La2Al3Pb (Pmm2)

The starting structure is that of La2Al3Sn (Pmm2), with Sn replaced by Pb.

Our DFT code relaxed the cell in PBEsol, with our DFT code's soft PAW datasets, plane waves to 420 eV, Gaussian smearing of 0.1 eV. A copy was also relaxed with the machine-learned potential PET-OMat-S, r2SCAN (our DFT code) and LDA (VASP).

Computing times, on virtual CPUs of a shared Intel Xeon (Granite Rapids) server
Method | k-points | One run
PBEsol (our DFT code) | 9×8×5 | 94 s on 1 CPU
LDA (VASP) | 9×8×5 | not given
r2SCAN (our DFT code) | 9×8×5 | 4.2 min on 1 CPU
PET-OMat-S | n/a | under 1 s on 1 CPU
One run is the wall time to compute the 6-atom cell from scratch, at fixed geometry with those k-points, plus any analysis of its bands, orbitals and charges, which differs between methods.

The density of states is a broadened average over interpolated bands, and can be 20% or more from the value at the Fermi level itself.

Property | PBEsol | PET-OMat-S | r2SCAN | LDA
Formation energy (eV/atom) | −0.450 | −0.449 | −0.553 | −0.466
Volume per atom (Å³) | 25.68 | 26.67 | 26.71 | 25.10
Bulk modulus (GPa) | 64 | n/a | n/a | n/a
Density of states at E_F (states/eV per atom) | 0.43 | n/a | 0.38 | 0.43
Shear modulus (GPa) | 45 | n/a | n/a | n/a
Highest phonon at Γ (cm⁻¹) | 400 | 385 | n/a | n/a

It has no band gap in PBEsol.

At 0 K, PBEsol finds no imaginary vibration at the zone centre, though PET-OMat-S finds it unstable, with imaginary vibration at the zone centre (down to 31i cm⁻¹).

data_La2Al3Pb
_symmetry_space_group_name_H-M 'Pmm2'
_symmetry_Int_Tables_number 25
_cell_length_a 4.347
_cell_length_b 4.517
_cell_length_c 7.847
_cell_angle_alpha 90
_cell_angle_beta 90
_cell_angle_gamma 90
loop_
_atom_site_label
_atom_site_fract_x
_atom_site_fract_y
_atom_site_fract_z
Al1 0.5 0 0.8288
Al2 0.5 0 0.1512
Al3 0.5 0.5 0.6811
La1 0 0.5 0.9954
La2 0 0 0.5062
Pb1 0.5 0.5 0.3374